Monoclinic BaCa5 from first principles

This crystal was built from Sr (Fm-3m) by replacing 83.3% of the Sr by Ca in an ordered pattern, then replacing Sr by Ba.

How was it computed?
Structure relaxed by PBE in a DFT program. Relaxed separately: the machine-learned potential SevenNet-l3i5 and r2SCAN.

Computing times, on virtual CPUs of a shared Intel Xeon (Granite Rapids) server
Method | k-points | One run
PBE | 6×6×6 | 47 s on 1 CPU
r2SCAN | 6×6×6 | 2 min on 2 CPUs
SevenNet-l3i5 | n/a | under 1 s on 1 CPU
One run is the wall time to compute the 6-atom cell from scratch, at fixed geometry with those k-points, plus any analysis of its bands, orbitals and charges, which differs between methods.

The density of states is a broadened average over interpolated bands, and can be 20% or more from the value at the Fermi level itself.

What does the calculation predict?
Property | PBE | SevenNet-l3i5 | r2SCAN
Formation energy (eV/atom) | 0.024 | 0.011 | 0.026
Volume per atom (Å³) | 45.28 | 45.30 | 46.38
Bulk modulus (GPa) | 15 | 14 | n/a
Density of states at E_F (states/eV per atom) | 1.29 | n/a | 1.17
Shear modulus (GPa) | 7 | 6 | n/a
Debye temperature from elasticity (K) | 175 | 165 | n/a
Highest phonon at Γ (cm⁻¹) | 140 | 138 | n/a

It has no band gap in PBE.

What is known of its stability?
At 0 K, PBE finds no imaginary vibration at the zone centre. In PBE it is unstable against its elements.

Where are the atoms?
The crystal is monoclinic, C2/m (No. 12), with a = 6.892 Å, b = 12.068 Å, c = 6.880 Å, β = 108.3°. Its sites are Ca 2a (0, 0, 0), 4g (0, 0.3268, 0), 4h (0, 0.1671, 1/2); Ba 2d (0, 1/2, 1/2).